Relaxed structures: Ta5VCN5

In Ta5VCN5, every V atom was replaced by Ti, Mo or W. Each began in the structure of Ta5VCN5, and the atoms and the lattice relaxed within its symmetry.

Ta5VCN5 (P3m1), relaxed in BEEF-vdW (VASP):
{"group": "P3m1", "cell": {"a": 2.947, "c": 17.14}, "sites": [["C", "1a", 0, 0, 0.5014], ["N", "1a", 0, 0, 0.1622], ["N", "1a", 0, 0, 0.3302], ["N", "1a", 0, 0, 0.6726], ["N", "1a", 0, 0, 0.8399], ["N", "1a", 0, 0, 0.9937], ["Ta", "1b", "1/3", "2/3", 0.0774], ["Ta", "1b", "1/3", "2/3", 0.2472], ["Ta", "1b", "1/3", "2/3", 0.418], ["Ta", "1b", "1/3", "2/3", 0.5849], ["Ta", "1b", "1/3", "2/3", 0.7559], ["V", "1b", "1/3", "2/3", 0.9166]]}

Ta5VCN5 (P3m1), relaxed in r2SCAN+SOC (our DFT code):
{"group": "P3m1", "cell": {"a": 2.929, "c": 17.009}, "sites": [["C", "1a", 0, 0, 0.5014], ["N", "1a", 0, 0, 0.1622], ["N", "1a", 0, 0, 0.3301], ["N", "1a", 0, 0, 0.6727], ["N", "1a", 0, 0, 0.84], ["N", "1a", 0, 0, 0.9936], ["Ta", "1b", "1/3", "2/3", 0.0774], ["Ta", "1b", "1/3", "2/3", 0.2472], ["Ta", "1b", "1/3", "2/3", 0.4179], ["Ta", "1b", "1/3", "2/3", 0.5851], ["Ta", "1b", "1/3", "2/3", 0.7559], ["V", "1b", "1/3", "2/3", 0.9166]]}

Ta5VCN5 (P3m1), relaxed in HSE06 (our DFT code):
{"group": "P3m1", "cell": {"a": 2.92, "c": 16.956}, "sites": [["C", "1a", 0, 0, 0.5015], ["N", "1a", 0, 0, 0.1619], ["N", "1a", 0, 0, 0.3302], ["N", "1a", 0, 0, 0.6728], ["N", "1a", 0, 0, 0.8407], ["N", "1a", 0, 0, 0.9929], ["Ta", "1b", "1/3", "2/3", 0.0771], ["Ta", "1b", "1/3", "2/3", 0.247], ["Ta", "1b", "1/3", "2/3", 0.4178], ["Ta", "1b", "1/3", "2/3", 0.5853], ["Ta", "1b", "1/3", "2/3", 0.7562], ["V", "1b", "1/3", "2/3", 0.9166]]}

Ta5TiCN5 (P3m1), relaxed in PBEsol (our DFT code):
{"group": "P3m1", "cell": {"a": 2.935, "c": 16.984}, "sites": [["C", "1a", 0, 0, 0.5009], ["N", "1a", 0, 0, 0.1637], ["N", "1a", 0, 0, 0.3304], ["N", "1a", 0, 0, 0.6712], ["N", "1a", 0, 0, 0.8361], ["N", "1a", 0, 0, 0.9976], ["Ta", "1b", "1/3", "2/3", 0.079], ["Ta", "1b", "1/3", "2/3", 0.2479], ["Ta", "1b", "1/3", "2/3", 0.4175], ["Ta", "1b", "1/3", "2/3", 0.5846], ["Ta", "1b", "1/3", "2/3", 0.7544], ["Ti", "1b", "1/3", "2/3", 0.9166]]}

Ta5TiCN5 (P3m1), relaxed in BEEF-vdW (VASP):
{"group": "P3m1", "cell": {"a": 2.966, "c": 17.186}, "sites": [["C", "1a", 0, 0, 0.5009], ["N", "1a", 0, 0, 0.1638], ["N", "1a", 0, 0, 0.3306], ["N", "1a", 0, 0, 0.6711], ["N", "1a", 0, 0, 0.8359], ["N", "1a", 0, 0, 0.9977], ["Ta", "1b", "1/3", "2/3", 0.079], ["Ta", "1b", "1/3", "2/3", 0.2481], ["Ta", "1b", "1/3", "2/3", 0.418], ["Ta", "1b", "1/3", "2/3", 0.5841], ["Ta", "1b", "1/3", "2/3", 0.7542], ["Ti", "1b", "1/3", "2/3", 0.9165]]}

Ta5TiCN5 (P3m1), relaxed in r2SCAN+SOC (our DFT code):
{"group": "P3m1", "cell": {"a": 2.949, "c": 17.054}, "sites": [["C", "1a", 0, 0, 0.5009], ["N", "1a", 0, 0, 0.1638], ["N", "1a", 0, 0, 0.3305], ["N", "1a", 0, 0, 0.6712], ["N", "1a", 0, 0, 0.836], ["N", "1a", 0, 0, 0.9976], ["Ta", "1b", "1/3", "2/3", 0.0791], ["Ta", "1b", "1/3", "2/3", 0.248], ["Ta", "1b", "1/3", "2/3", 0.4179], ["Ta", "1b", "1/3", "2/3", 0.5842], ["Ta", "1b", "1/3", "2/3", 0.7542], ["Ti", "1b", "1/3", "2/3", 0.9165]]}

Ta5TiCN5 (P3m1), relaxed in HSE06 (our DFT code):
{"group": "P3m1", "cell": {"a": 2.942, "c": 17.001}, "sites": [["C", "1a", 0, 0, 0.501], ["N", "1a", 0, 0, 0.1635], ["N", "1a", 0, 0, 0.3306], ["N", "1a", 0, 0, 0.6713], ["N", "1a", 0, 0, 0.8365], ["N", "1a", 0, 0, 0.9971], ["Ta", "1b", "1/3", "2/3", 0.0789], ["Ta", "1b", "1/3", "2/3", 0.2478], ["Ta", "1b", "1/3", "2/3", 0.4178], ["Ta", "1b", "1/3", "2/3", 0.5844], ["Ta", "1b", "1/3", "2/3", 0.7545], ["Ti", "1b", "1/3", "2/3", 0.9165]]}

Ta5MoCN5 (P3m1), relaxed in PBEsol (our DFT code):
{"group": "P3m1", "cell": {"a": 2.933, "c": 17.092}, "sites": [["C", "1a", 0, 0, 0.5006], ["Mo", "1b", "1/3", "2/3", 0.9167], ["N", "1a", 0, 0, 0.1639], ["N", "1a", 0, 0, 0.3303], ["N", "1a", 0, 0, 0.6712], ["N", "1a", 0, 0, 0.8359], ["N", "1a", 0, 0, 0.9981], ["Ta", "1b", "1/3", "2/3", 0.0812], ["Ta", "1b", "1/3", "2/3", 0.2489], ["Ta", "1b", "1/3", "2/3", 0.4177], ["Ta", "1b", "1/3", "2/3", 0.5833], ["Ta", "1b", "1/3", "2/3", 0.7523]]}

Ta5MoCN5 (P3m1), relaxed in BEEF-vdW (VASP):
{"group": "P3m1", "cell": {"a": 2.963, "c": 17.304}, "sites": [["C", "1a", 0, 0, 0.5006], ["Mo", "1b", "1/3", "2/3", 0.9166], ["N", "1a", 0, 0, 0.1639], ["N", "1a", 0, 0, 0.3304], ["N", "1a", 0, 0, 0.6713], ["N", "1a", 0, 0, 0.8355], ["N", "1a", 0, 0, 0.9984], ["Ta", "1b", "1/3", "2/3", 0.0813], ["Ta", "1b", "1/3", "2/3", 0.2491], ["Ta", "1b", "1/3", "2/3", 0.4181], ["Ta", "1b", "1/3", "2/3", 0.5828], ["Ta", "1b", "1/3", "2/3", 0.752]]}

Ta5MoCN5 (P3m1), relaxed in r2SCAN+SOC (our DFT code):
{"group": "P3m1", "cell": {"a": 2.946, "c": 17.177}, "sites": [["C", "1a", 0, 0, 0.5005], ["Mo", "1b", "1/3", "2/3", 0.9166], ["N", "1a", 0, 0, 0.1638], ["N", "1a", 0, 0, 0.3302], ["N", "1a", 0, 0, 0.6715], ["N", "1a", 0, 0, 0.8357], ["N", "1a", 0, 0, 0.9984], ["Ta", "1b", "1/3", "2/3", 0.0814], ["Ta", "1b", "1/3", "2/3", 0.2491], ["Ta", "1b", "1/3", "2/3", 0.418], ["Ta", "1b", "1/3", "2/3", 0.5828], ["Ta", "1b", "1/3", "2/3", 0.752]]}

Ta5MoCN5 (P3m1), relaxed in HSE06 (our DFT code):
{"group": "P3m1", "cell": {"a": 2.936, "c": 17.129}, "sites": [["C", "1a", 0, 0, 0.5006], ["Mo", "1b", "1/3", "2/3", 0.9166], ["N", "1a", 0, 0, 0.1633], ["N", "1a", 0, 0, 0.33], ["N", "1a", 0, 0, 0.672], ["N", "1a", 0, 0, 0.8364], ["N", "1a", 0, 0, 0.9979], ["Ta", "1b", "1/3", "2/3", 0.0811], ["Ta", "1b", "1/3", "2/3", 0.2489], ["Ta", "1b", "1/3", "2/3", 0.4178], ["Ta", "1b", "1/3", "2/3", 0.5831], ["Ta", "1b", "1/3", "2/3", 0.7523]]}

Ta5WCN5 (P3m1), relaxed in PBEsol (our DFT code):
{"group": "P3m1", "cell": {"a": 2.932, "c": 17.134}, "sites": [["C", "1a", 0, 0, 0.5004], ["N", "1a", 0, 0, 0.1641], ["N", "1a", 0, 0, 0.3303], ["N", "1a", 0, 0, 0.6711], ["N", "1a", 0, 0, 0.8368], ["N", "1a", 0, 0, 0.9973], ["Ta", "1b", "1/3", "2/3", 0.082], ["Ta", "1b", "1/3", "2/3", 0.2493], ["Ta", "1b", "1/3", "2/3", 0.4177], ["Ta", "1b", "1/3", "2/3", 0.5829], ["Ta", "1b", "1/3", "2/3", 0.7514], ["W", "1b", "1/3", "2/3", 0.9167]]}

Ta5WCN5 (P3m1), relaxed in BEEF-vdW (VASP):
{"group": "P3m1", "cell": {"a": 2.961, "c": 17.353}, "sites": [["C", "1a", 0, 0, 0.5004], ["N", "1a", 0, 0, 0.164], ["N", "1a", 0, 0, 0.3302], ["N", "1a", 0, 0, 0.6713], ["N", "1a", 0, 0, 0.8367], ["N", "1a", 0, 0, 0.9974], ["Ta", "1b", "1/3", "2/3", 0.0822], ["Ta", "1b", "1/3", "2/3", 0.2495], ["Ta", "1b", "1/3", "2/3", 0.4181], ["Ta", "1b", "1/3", "2/3", 0.5823], ["Ta", "1b", "1/3", "2/3", 0.7512], ["W", "1b", "1/3", "2/3", 0.9167]]}

Ta5WCN5 (P3m1), relaxed in r2SCAN+SOC (our DFT code):
{"group": "P3m1", "cell": {"a": 2.943, "c": 17.222}, "sites": [["C", "1a", 0, 0, 0.5004], ["N", "1a", 0, 0, 0.1638], ["N", "1a", 0, 0, 0.3301], ["N", "1a", 0, 0, 0.6715], ["N", "1a", 0, 0, 0.8369], ["N", "1a", 0, 0, 0.9973], ["Ta", "1b", "1/3", "2/3", 0.0822], ["Ta", "1b", "1/3", "2/3", 0.2494], ["Ta", "1b", "1/3", "2/3", 0.4179], ["Ta", "1b", "1/3", "2/3", 0.5825], ["Ta", "1b", "1/3", "2/3", 0.7513], ["W", "1b", "1/3", "2/3", 0.9167]]}

Ta5WCN5 (P3m1), relaxed in HSE06 (our DFT code):
{"group": "P3m1", "cell": {"a": 2.934, "c": 17.183}, "sites": [["C", "1a", 0, 0, 0.5004], ["N", "1a", 0, 0, 0.1635], ["N", "1a", 0, 0, 0.3298], ["N", "1a", 0, 0, 0.6719], ["N", "1a", 0, 0, 0.8373], ["N", "1a", 0, 0, 0.9973], ["Ta", "1b", "1/3", "2/3", 0.0821], ["Ta", "1b", "1/3", "2/3", 0.2493], ["Ta", "1b", "1/3", "2/3", 0.4178], ["Ta", "1b", "1/3", "2/3", 0.5825], ["Ta", "1b", "1/3", "2/3", 0.7513], ["W", "1b", "1/3", "2/3", 0.9167]]}
